Crystal record: NaPdGa6 (P4/mmm)

NaPdGa6 was derived from LaPdGa6 (P4/mmm) by replacing La by Ce, then replacing Ce by Na.

How was it computed?
Structure relaxed by PBE in the program VASP. Relaxed separately: the machine-learned potential MACE-MPA-0 and MS2 (GPAW).

Computing times, on virtual CPUs of a shared server
Method | k-points | One run
PBE (VASP) | 8×8×5 | not given
MS2 (GPAW) | 8×8×5 | 2.4 min on 8 CPUs
MACE-MPA-0 | n/a | under 1 s on 1 CPU
One run is the wall time to compute the 8-atom cell from scratch, at fixed geometry with those k-points, plus any analysis of its bands, orbitals and charges, which differs between methods.

The density of states is a broadened average over interpolated bands, and can be 20% or more from the value at the Fermi level itself.

Where are the atoms?
The crystal is tetragonal (P4/mmm). Its primitive cell in fractional coordinates:
a, b, c = 4.358, 4.358, 8.384 Å; α, β, γ = 90°, 90°, 90°
Ga 0.5 0 0.6702
Ga 0 0.5 0.6702
Ga 0.5 0.5 0.1483
Ga 0.5 0.5 0.8517
Ga 0 0.5 0.3298
Ga 0.5 0 0.3298
Pd 0 0 0.5
Na 0 0 0

What is known of its stability?
At 0 K, MACE-MPA-0 finds no imaginary vibration in a supercell of 32 atoms.

What does the calculation predict?
Formation energy (eV/atom): PBE gives −0.254, MACE-MPA-0 gives −0.278
Volume per atom (Å³): PBE gives 19.90, MACE-MPA-0 gives 19.90, MS2 gives 18.76
Bulk modulus (GPa): MACE-MPA-0 gives 50
Density of states at E_F (states/eV per atom): PBE gives 0.33, MS2 gives 0.31

It has no band gap in PBE.